Relaxed structures: InAs

The amount of Ru in InAs was varied, by putting it in place of one In atom in cells of 36, 16 and 8 atoms. In each cell the atoms and the lattice relaxed.

InAs (P63mc), relaxed in WC (GPAW):
{"group": "P6_3mc", "cell": {"a": 4.293, "c": 7.055}, "sites": [["As", "2b", "1/3", "2/3", 0.1252], ["In", "2b", "1/3", "2/3", 0.4994]]}

InAs (P63mc), relaxed in SOGGA (VASP):
{"group": "P6_3mc", "cell": {"a": 4.283, "c": 7.034}, "sites": [["As", "2b", "1/3", "2/3", 0.1251], ["In", "2b", "1/3", "2/3", 0.4995]]}

InAs (P63mc), relaxed in rSCAN (VASP):
{"group": "P6_3mc", "cell": {"a": 4.311, "c": 7.088}, "sites": [["As", "2b", "1/3", "2/3", 0.1252], ["In", "2b", "1/3", "2/3", 0.4994]]}

Ru substituting for In in InAs (P63mc), 5.56% Ru, relaxed in r2SCAN (our DFT code):
{"group": "R3m", "cell": {"a": 12.891, "c": 21.148}, "sites": [["As", "3a", 0, 0, 0.0144], ["As", "3a", 0, 0, 0.3465], ["As", "3a", 0, 0, 0.6661], ["As", "9b", 0.2035, 0.1018, 0.5192], ["As", "9b", 0.2205, 0.1102, 0.8451], ["As", "9b", 0.2221, 0.4443, 0.8474], ["As", "18c", 0.0017, 0.3336, 0.0147], ["In", "3a", 0, 0, 0.2219], ["In", "3a", 0, 0, 0.8901], ["In", "9b", 0.2189, 0.1095, 0.3921], ["In", "9b", 0.219, 0.1095, 0.7191], ["In", "9b", 0.2221, 0.4442, 0.7225], ["In", "18c", 0.0005, 0.3354, 0.2227], ["Ru", "3a", 0, 0, 0.5531]]}

Ru substituting for In in InAs (P63mc), 5.56% Ru, relaxed in PBEsol (our DFT code):
{"group": "R3m", "cell": {"a": 12.841, "c": 21.055}, "sites": [["As", "3a", 0, 0, 0.0147], ["As", "3a", 0, 0, 0.3465], ["As", "3a", 0, 0, 0.6653], ["As", "9b", 0.2024, 0.1012, 0.5195], ["As", "9b", 0.2204, 0.1102, 0.8451], ["As", "9b", 0.2221, 0.4442, 0.8473], ["As", "18c", 0.0018, 0.3338, 0.0147], ["In", "3a", 0, 0, 0.2218], ["In", "3a", 0, 0, 0.8904], ["In", "9b", 0.2185, 0.1092, 0.7191], ["In", "9b", 0.2188, 0.1094, 0.3923], ["In", "9b", 0.2219, 0.4439, 0.7224], ["In", "18c", 0.0006, 0.3354, 0.2226], ["Ru", "3a", 0, 0, 0.553]]}

Ru substituting for In in InAs (P63mc), 5.56% Ru, relaxed in SOGGA (VASP):
{"group": "R3m", "cell": {"a": 12.802, "c": 20.981}, "sites": [["As", "3a", 0, 0, 0.0148], ["As", "3a", 0, 0, 0.3467], ["As", "3a", 0, 0, 0.6651], ["As", "9b", 0.2027, 0.1014, 0.5197], ["As", "9b", 0.2204, 0.1102, 0.845], ["As", "9b", 0.2221, 0.4443, 0.8473], ["As", "18c", 0.0019, 0.3339, 0.0147], ["In", "3a", 0, 0, 0.2219], ["In", "3a", 0, 0, 0.8904], ["In", "9b", 0.2183, 0.1091, 0.719], ["In", "9b", 0.2189, 0.1095, 0.3925], ["In", "9b", 0.2219, 0.4438, 0.7224], ["In", "18c", 0.0005, 0.3353, 0.2226], ["Ru", "3a", 0, 0, 0.5527]]}

Ru substituting for In in InAs (P63mc), 5.56% Ru, relaxed in HSE06 (our DFT code):
{"group": "R3m", "cell": {"a": 12.883, "c": 21.129}, "sites": [["As", "3a", 0, 0, 0.0144], ["As", "3a", 0, 0, 0.3466], ["As", "3a", 0, 0, 0.6663], ["As", "9b", 0.2035, 0.1017, 0.5191], ["As", "9b", 0.2206, 0.1103, 0.8451], ["As", "9b", 0.2221, 0.4441, 0.8476], ["As", "18c", 0.0016, 0.3336, 0.0147], ["In", "3a", 0, 0, 0.2218], ["In", "3a", 0, 0, 0.8898], ["In", "9b", 0.2189, 0.1095, 0.719], ["In", "9b", 0.219, 0.1095, 0.3921], ["In", "9b", 0.2221, 0.4442, 0.7227], ["In", "18c", 0.0008, 0.3357, 0.2226], ["Ru", "3a", 0, 0, 0.5532]]}

Ru substituting for In in InAs (P63mc), 12.5% Ru, relaxed in r2SCAN (our DFT code):
16
Lattice="-4.2717 -0.0186 6.978 4.2717 -0.0186 6.978 -4.2717 7.3908 -0.0196" pbc="T T T"
As 0.035 2.469 2.644
As -2.136 6.161 2.596
In -2.136 1.208 3.395
In -4.286 4.962 3.488
As -2.136 1.192 6.035
As 2.136 1.011 6.248
As -4.119 5.006 6.172
As -0.153 5.006 6.172
Ru -2.136 6.113 6.914
In -4.249 2.44 6.978
In -0.023 2.44 6.978
In -6.408 6.143 6.961
As -2.136 6.123 9.305
As -0.035 2.451 9.622
In -4.257 4.944 10.466
In -2.136 1.178 10.562

Ru substituting for In in InAs (P63mc), 12.5% Ru, relaxed in PBEsol (our DFT code):
16
Lattice="-4.2566 -0.0139 6.9534 4.2566 -0.0139 6.9534 -4.2566 7.3617 -0.0147" pbc="T T T"
As 0.047 2.467 2.638
As -2.128 6.137 2.588
In -2.128 1.225 3.373
In -4.279 4.953 3.481
As -2.128 1.19 6.002
As 2.128 0.984 6.247
As -4.098 4.993 6.156
As -0.158 4.993 6.156
In -6.385 6.121 6.936
Ru -2.128 6.076 6.895
In -4.232 2.429 6.953
In -0.024 2.429 6.953
As -2.128 6.124 9.258
As -0.047 2.453 9.591
In -4.235 4.939 10.435
In -2.128 1.171 10.543

Ru substituting for In in InAs (P63mc), 12.5% Ru, relaxed in SOGGA (VASP):
16
Lattice="-4.2442 -0.0183 6.9212 4.2442 -0.0183 6.9212 -4.2442 7.3375 -0.0193" pbc="T T T"
As 0.047 2.459 2.624
As -2.122 6.119 2.58
In -2.122 1.214 3.347
In -4.268 4.938 3.464
As -2.122 1.176 5.969
As -4.09 4.969 6.126
As -0.154 4.969 6.126
As 2.122 0.984 6.225
Ru -2.122 6.053 6.849
In -4.217 2.417 6.917
In -0.028 2.417 6.917
In -6.366 6.093 6.904
As -2.122 6.091 9.206
As -0.047 2.441 9.545
In -4.22 4.919 10.386
In -2.122 1.168 10.5

Ru substituting for In in InAs (P63mc), 25% Ru, relaxed in r2SCAN (our DFT code):
8
Lattice="4.1862 0 0 -2.0931 -3.6253 0 0 0 -13.7345" pbc="T T T"
In 2.093 -1.208 -13.708
As 2.093 -1.208 -11.066
In 0 -2.417 -10.089
As 0 -2.417 -7.412
Ru 2.093 -1.208 -6.959
As 2.093 -1.208 -4.601
In 0 -2.417 -3.582
As 0 -2.417 -0.944

Ru substituting for In in InAs (P63mc), 25% Ru, relaxed in PBEsol (our DFT code):
8
Lattice="4.1642 0 0 -2.0821 -3.6063 0 0 0 -13.656" pbc="T T T"
In 2.082 -1.202 -13.618
As 2.082 -1.202 -10.99
In 0 -2.404 -10.001
As 0 -2.404 -7.337
Ru 2.082 -1.202 -6.955
As 2.082 -1.202 -4.617
In 0 -2.404 -3.565
As 0 -2.404 -0.945

Ru substituting for In in InAs (P63mc), 25% Ru, relaxed in WC (GPAW):
8
Lattice="4.1666 0 0 -2.0833 -3.6083 0 0 0 -13.6565" pbc="T T T"
In 2.083 -1.203 -13.622
As 2.083 -1.203 -10.993
In 0 -2.406 -10.009
As 0 -2.406 -7.346
Ru 2.083 -1.203 -6.949
As 2.083 -1.203 -4.604
In 0 -2.406 -3.564
As 0 -2.406 -0.942

Ru substituting for In in InAs (P63mc), 25% Ru, relaxed in SOGGA (VASP):
8
Lattice="4.1512 0 0 -2.0756 -3.5951 0 0 0 -13.5961" pbc="T T T"
In 2.076 -1.198 -13.552
As 2.076 -1.198 -10.935
In 0 -2.397 -9.939
As 0 -2.397 -7.288
Ru 2.076 -1.198 -6.945
As 2.076 -1.198 -4.615
In 0 -2.397 -3.552
As 0 -2.397 -0.945

Ru substituting for In in InAs (P63mc), 25% Ru, relaxed in rSCAN (VASP):
8
Lattice="4.1881 0 0 -2.0941 -3.627 0 0 0 -13.7376" pbc="T T T"
In 2.094 -1.209 -13.71
As 2.094 -1.209 -11.069
In 0 -2.418 -10.095
As 0 -2.418 -7.416
Ru 2.094 -1.209 -6.961
As 2.094 -1.209 -4.599
In 0 -2.418 -3.582
As 0 -2.418 -0.942
